Crystal record: CaMgAgAuCd (C2221)

This crystal was built from CaMgAu2Zn (I-4m2) by replacing 50% of the Au by Ag in an ordered pattern, then replacing Zn by Cd.

How was it computed?
We optimised the atoms and lattice with plane-wave r2SCAN in our DFT code, keeping the symmetry. For comparison we relaxed it with the hybrid HSE06 (our DFT code), PBEsol (our DFT code) and the machine-learned potential PET-OMAD-S.

Computing times, on virtual CPUs of a shared AMD EPYC server
Method | k-points | One run
r2SCAN (our DFT code) | 5×6×6 | 2.6 min on 1 CPU
PBEsol (our DFT code) | 5×6×6 | 80 s on 1 CPU
r2SCAN+SOC (our DFT code) | 5×6×6 | 3.6 min on 4 CPUs
MS1 (VASP) | 5×6×6 | not given
HSE06 (our DFT code) | 5×6×6 | 3.2 min on 8 CPUs
PET-OMAD-S | n/a | under 1 s on 1 CPU
One run is the wall time to compute the 10-atom cell from scratch, at fixed geometry with those k-points, plus any analysis of its bands, orbitals and charges, which differs between methods.

HSE06 tends to make a metal's bands too wide and its moments too large, so a GGA is often nearer to measurement. The density of states is a broadened average over interpolated bands, and can be 20% or more from the value at the Fermi level itself.

What does the calculation predict?
Property | Method and value
Formation energy (eV/atom) | r2SCAN gives −0.406, HSE06 gives −0.378, PBEsol gives −0.387, PET-OMAD-S gives −0.389
Volume per atom (Å³) | r2SCAN gives 22.79, HSE06 gives 23.35, PBEsol gives 22.22, PET-OMAD-S gives 22.18
Density of states at E_F (states/eV per atom) | r2SCAN gives 0.47, HSE06 gives 0.41, PBEsol gives 0.49
Highest phonon at Γ (cm⁻¹) | r2SCAN gives 234, PBEsol gives 241, PET-OMAD-S gives 242

It has no band gap in r2SCAN. It has none in HSE06 either.

What is known of its stability?
At 0 K, r2SCAN finds no imaginary vibration at the zone centre, though PBEsol finds almost no stiffness against one strain.

Where are the atoms?
data_CaMgAgAuCd
_symmetry_space_group_name_H-M 'C2221'
_symmetry_Int_Tables_number 20
_cell_length_a 5.981
_cell_length_b 12.779
_cell_length_c 5.962
_cell_angle_alpha 90
_cell_angle_beta 90
_cell_angle_gamma 90
loop_
_atom_site_label
_atom_site_fract_x
_atom_site_fract_y
_atom_site_fract_z
Mg1 0.7392 0 0
Ca1 0 0.2489 0.75
Cd1 0.2412 0 0
Ag1 0 0.1451 0.25
Au1 0 0.3559 0.25